Relaxed structures: InGaPSb

In InGaPSb, every Ga atom was replaced by B or Al. Each began in the structure of InGaPSb, and the atoms and the lattice relaxed within its symmetry.

InBPSb (Pmm2), unstable to distortion according to a learned potential, relaxed in LDA (CP2K):
{"group": "Pmm2", "cell": {"a": 3.222, "b": 3.941, "c": 6.515}, "sites": [["B", "1d", 0.5, 0.5, 0.4676], ["In", "1a", 0, 0, 0.0584], ["P", "1b", 0, 0.5, 0.3087], ["Sb", "1c", 0.5, 0, 0.6653]]}
